Tetragonal Co5Pt3Pd2 from first principles

The starting structure is that of CoPt (P4/mmm), with 2/5 of the Pt replaced by Pd in one ordered arrangement.

We optimised the atoms and lattice with plane-wave PBEsol in our DFT code, keeping the symmetry. We then ran r2SCAN (VASP) and the hybrid HSE06 (our DFT code) on the result. For comparison we relaxed it with the machine-learned potential PET-OMat-S.

Computing times, on virtual CPUs of a shared AMD EPYC server
Method | k-points | One run
PBEsol (our DFT code) | 11×11×2 | 74 s on 2 CPUs
r2SCAN (VASP) | 11×11×2 | not given
HSE06 (our DFT code) | 10×10×2 | 96 s on 12 CPUs
HISS (our DFT code) | 10×10×2 | 89 s on 12 CPUs
PET-OMat-S | n/a | under 1 s on 1 CPU
PBEsol+DMFT (w2dynamics) | 14×14×2 | not given
One run is the wall time to compute the 10-atom cell from scratch, at fixed geometry with those k-points, plus any analysis of its bands, orbitals and charges, which differs between methods. DMFT's k-points and times are for primitive cells, which can have fewer atoms, and one run covers its bands and all the iterations of its loop.

HSE06 tends to make a metal's bands too wide and its moments too large, so a GGA is often nearer to measurement. The density of states is a broadened average over interpolated bands, and can be 20% or more from the value at the Fermi level itself. Bulk Co5Pt3Pd2 was computed with parallel spins. At its relaxed geometry under PBEsol, the lower of two antiparallel starts ends within 15 meV per magnetic atom, so the true order is left open.

The crystal is tetragonal (P4/mmm). Its primitive cell in fractional coordinates:
a, b, c = 2.646, 2.646, 18.354 Å; α, β, γ = 90°, 90°, 90°
Co 0 0 0.6995
Co 0 0 0.8997
Co 0 0 0.1003
Co 0 0 0.3005
Co 0 0 0.5
Pd 0.5 0.5 0.4007
Pd 0.5 0.5 0.5993
Pt 0.5 0.5 0.799
Pt 0.5 0.5 0
Pt 0.5 0.5 0.201

Bulk modulus (GPa): PBEsol gives 236, PET-OMat-S gives 152
Density of states within 0.4 eV of E_F (states/eV per atom): PBEsol gives 1.19, r2SCAN gives 0.85, HSE06 gives 0.44
Shear modulus (GPa): PBEsol gives 117, PET-OMat-S gives 91

Local-orbital PBEsol in the program CP2K has no result, as it failed a test of convergence.

At 0 K, PBEsol finds no imaginary vibration at the zone centre.